Relaxed structures: MnAgZn

Films of MnAgZn with (110) faces were cut to different thicknesses. Each has the bulk's composition, and bare surfaces. Indices refer to the conventional cell of the ordered crystal (P4/nmm). The in-plane lattice was held at the bulk's, and all atoms relaxed.

MnAgZn (P4/nmm), relaxed in r2SCAN:
{"group": "P4/nmm", "origin": 2, "cell": {"a": 2.807, "c": 10.441}, "sites": [["Ag", "2c", 0.25, 0.25, 0.6033], ["Mn", "2c", 0.25, 0.25, 0.9459], ["Zn", "2c", 0.25, 0.25, 0.2129]]}

MnAgZn (P4/nmm), relaxed in r2SCAN+rVV10:
{"group": "P4/nmm", "origin": 2, "cell": {"a": 2.801, "c": 10.335}, "sites": [["Ag", "2c", 0.25, 0.25, 0.6032], ["Mn", "2c", 0.25, 0.25, 0.9454], ["Zn", "2c", 0.25, 0.25, 0.2136]]}

The (110) surface of MnAgZn (P4/nmm), 3.9 Å film, relaxed in r2SCAN:
12
Lattice="10.4414 0 0 0 3.969 0 0 0 14.9649" pbc="T T F"
Zn 8.247 0.992 6.431
Zn 2.194 2.977 6.431
Ag 4.094 0.992 6.49
Ag 6.347 2.977 6.49
Mn 0.467 0.992 6.582
Mn 9.975 2.977 6.582
Mn 9.975 0.992 8.383
Mn 0.467 2.977 8.383
Zn 2.194 0.992 8.534
Ag 6.347 0.992 8.475
Ag 4.094 2.977 8.475
Zn 8.247 2.977 8.534

The (110) surface of MnAgZn (P4/nmm), 3.9 Å film, relaxed in PBEsol:
12
Lattice="10.4448 0 0 0 3.9296 0 0 0 14.9649" pbc="T T F"
Ag 4.114 0.982 6.504
Zn 8.234 0.982 6.451
Zn 2.211 2.947 6.451
Ag 6.331 2.947 6.504
Mn 0.477 0.982 6.584
Mn 9.968 2.947 6.584
Mn 9.968 0.982 8.381
Mn 0.477 2.947 8.381
Zn 2.211 0.982 8.514
Ag 6.331 0.982 8.461
Ag 4.114 2.947 8.461
Zn 8.234 2.947 8.514

The (110) surface of MnAgZn (P4/nmm), 3.9 Å film, relaxed in r2SCAN+rVV10:
12
Lattice="10.3414 0 0 0 3.9602 0 0 0 14.9649" pbc="T T F"
Zn 8.161 0.99 6.42
Zn 2.18 2.97 6.42
Ag 4.056 0.99 6.489
Ag 6.285 2.97 6.489
Mn 0.468 0.99 6.58
Mn 9.873 2.97 6.58
Mn 9.873 0.99 8.385
Mn 0.468 2.97 8.385
Zn 2.18 0.99 8.545
Ag 6.285 0.99 8.476
Ag 4.056 2.97 8.476
Zn 8.161 2.97 8.545

The (110) surface of MnAgZn (P4/nmm), 5.9 Å film, relaxed in r2SCAN:
18
Lattice="10.4414 0 0 0 3.969 0 0 0 16.9298" pbc="T T F"
Ag 4.076 0.992 6.41
Zn 8.247 0.992 6.379
Zn 2.194 2.977 6.379
Ag 6.366 2.977 6.41
Mn 0.483 0.992 6.648
Mn 9.958 2.977 6.648
Zn 2.293 0.992 8.465
Ag 6.243 0.992 8.465
Mn 9.825 0.992 8.465
Mn 0.617 2.977 8.465
Ag 4.198 2.977 8.465
Zn 8.148 2.977 8.465
Mn 0.483 0.992 10.282
Mn 9.958 2.977 10.282
Ag 4.076 0.992 10.519
Ag 6.366 2.977 10.519
Zn 8.247 0.992 10.551
Zn 2.194 2.977 10.551

The (110) surface of MnAgZn (P4/nmm), 5.9 Å film, relaxed in PBEsol:
18
Lattice="10.4448 0 0 0 3.9296 0 0 0 16.9298" pbc="T T F"
Ag 4.098 0.982 6.436
Zn 8.231 0.982 6.393
Zn 2.214 2.947 6.393
Ag 6.347 2.947 6.436
Mn 0.492 0.982 6.663
Mn 9.953 2.947 6.663
Zn 2.32 0.982 8.465
Ag 6.238 0.982 8.465
Mn 9.811 0.982 8.465
Mn 0.634 2.947 8.465
Ag 4.207 2.947 8.465
Zn 8.125 2.947 8.465
Mn 0.492 0.982 10.267
Mn 9.953 2.947 10.267
Ag 4.098 0.982 10.494
Zn 8.231 0.982 10.537
Zn 2.214 2.947 10.537
Ag 6.347 2.947 10.494

The (110) surface of MnAgZn (P4/nmm), 5.9 Å film, relaxed in r2SCAN+rVV10:
18
Lattice="10.3414 0 0 0 3.9602 0 0 0 16.9298" pbc="T T F"
Ag 4.044 0.99 6.411
Zn 8.161 0.99 6.37
Zn 2.18 2.97 6.37
Ag 6.298 2.97 6.411
Mn 0.483 0.99 6.647
Mn 9.858 2.97 6.647
Zn 2.277 0.99 8.465
Ag 6.19 0.99 8.465
Mn 9.722 0.99 8.465
Mn 0.62 2.97 8.465
Ag 4.152 2.97 8.465
Zn 8.065 2.97 8.465
Mn 0.483 0.99 10.283
Mn 9.858 2.97 10.283
Ag 4.044 0.99 10.519
Ag 6.298 2.97 10.519
Zn 8.161 0.99 10.56
Zn 2.18 2.97 10.56

The (110) surface of MnAgZn (P4/nmm), 7.9 Å film, relaxed in r2SCAN:
24
Lattice="10.4414 0 0 0 3.969 0 0 0 18.8947" pbc="T T F"
Ag 4.085 0.992 6.309
Ag 6.357 2.977 6.309
Zn 8.281 0.992 6.387
Zn 2.16 2.977 6.387
Mn 0.479 0.992 6.732
Mn 9.962 2.977 6.732
Zn 2.358 0.992 8.439
Ag 6.239 0.992 8.366
Ag 4.203 2.977 8.366
Zn 8.083 2.977 8.439
Mn 9.787 0.992 8.539
Mn 0.655 2.977 8.539
Mn 0.655 0.992 10.355
Mn 9.787 2.977 10.355
Ag 4.203 0.992 10.529
Zn 8.083 0.992 10.456
Zn 2.358 2.977 10.456
Ag 6.239 2.977 10.529
Mn 9.962 0.992 12.163
Mn 0.479 2.977 12.163
Zn 2.16 0.992 12.508
Zn 8.281 2.977 12.508
Ag 6.357 0.992 12.586
Ag 4.085 2.977 12.586

The (110) surface of MnAgZn (P4/nmm), 7.9 Å film, relaxed in PBEsol:
24
Lattice="10.4448 0 0 0 3.9296 0 0 0 18.8947" pbc="T T F"
Ag 4.107 0.982 6.347
Ag 6.338 2.947 6.347
Zn 8.27 0.982 6.409
Zn 2.174 2.947 6.409
Mn 0.481 0.982 6.768
Mn 9.964 2.947 6.768
Zn 2.388 0.982 8.434
Ag 6.232 0.982 8.381
Ag 4.213 2.947 8.381
Zn 8.056 2.947 8.434
Mn 9.767 0.982 8.563
Mn 0.678 2.947 8.563
Mn 0.678 0.982 10.331
Mn 9.767 2.947 10.331
Ag 4.213 0.982 10.514
Zn 8.056 0.982 10.461
Zn 2.388 2.947 10.461
Ag 6.232 2.947 10.514
Mn 9.964 0.982 12.126
Mn 0.481 2.947 12.126
Zn 2.174 0.982 12.485
Ag 6.338 0.982 12.548
Ag 4.107 2.947 12.548
Zn 8.27 2.947 12.485

The (110) surface of MnAgZn (P4/nmm), 7.9 Å film, relaxed in r2SCAN+rVV10:
24
Lattice="10.3414 0 0 0 3.9602 0 0 0 18.8947" pbc="T T F"
Ag 4.047 0.99 6.316
Ag 6.294 2.97 6.316
Zn 8.193 0.99 6.379
Zn 2.149 2.97 6.379
Mn 0.483 0.99 6.727
Mn 9.858 2.97 6.727
Zn 2.341 0.99 8.441
Ag 6.18 0.99 8.371
Ag 4.162 2.97 8.371
Zn 8.001 2.97 8.441
Mn 9.69 0.99 8.537
Mn 0.651 2.97 8.537
Mn 0.651 0.99 10.357
Mn 9.69 2.97 10.357
Ag 4.162 0.99 10.524
Zn 8.001 0.99 10.454
Zn 2.341 2.97 10.454
Ag 6.18 2.97 10.524
Mn 9.858 0.99 12.168
Mn 0.483 2.97 12.168
Zn 2.149 0.99 12.515
Zn 8.193 2.97 12.515
Ag 6.294 0.99 12.579
Ag 4.047 2.97 12.579
